Tetragonal Ga2AlPBi2 from first principles

This crystal was modelled from Ga2AlPAs2 (I-4m2; itself made from GaAs by substitution) by replacing As by Bi.

r2SCAN: meta-GGA DFT (VASP), gave the structure
PBEsol: plane-wave DFT (Quantum ESPRESSO), relaxed for itself
PET-MAD-S 1.6: machine-learned potential, relaxed for itself

Computing times, on virtual CPUs of a shared Intel Xeon server
Method | k-points | One run
r2SCAN (VASP) | 10×10×10 | not given
PBEsol (Quantum ESPRESSO) | 10×10×10 | 1.7 min on 16 CPUs
LAK (VASP) | 10×10×10 | not given
OFR2 (VASP) | 10×10×10 | not given
HSE06 (VASP) | 10×10×10 | not given
PET-MAD-S 1.6 | n/a | under 1 s on 1 CPU
One run is the wall time to compute the 6-atom cell from scratch, at fixed geometry with those k-points, plus any analysis of its bands, orbitals and charges, which differs between methods. HSE06 (VASP) takes its exact exchange from every second k-point along each axis.

The formation energy's elemental references include orthorhombic P. The density of states is a broadened average over interpolated bands, and can be 20% or more from the value at the Fermi level itself.

Tetragonal, I-4m2 (No. 119), with a = 4.262 Å, c = 18.292 Å
Al 2b (0, 0, 1/2)
P 2d (1/2, 0, 1/4)
Ga 4e (0, 0, 0.1811)
Bi 4f (0, 1/2, 0.0907)

At 0 K, PBEsol finds no imaginary vibration at the zone centre.

Property | Method and value
Formation energy (eV/atom) | r2SCAN gives −0.077, PBEsol gives 0.014, PET-MAD-S 1.6 gives −0.073
Volume per atom (Å³) | r2SCAN gives 27.69, PBEsol gives 27.52, PET-MAD-S 1.6 gives 27.85
Bulk modulus (GPa) | PET-MAD-S 1.6 gives 51
Density of states at E_F (states/eV per atom) | r2SCAN gives 0.02, PBEsol gives 0.06
Highest phonon at Γ (cm⁻¹) | PBEsol gives 323, PET-MAD-S 1.6 gives 319

It has no band gap in r2SCAN. It has none in HSE06 either.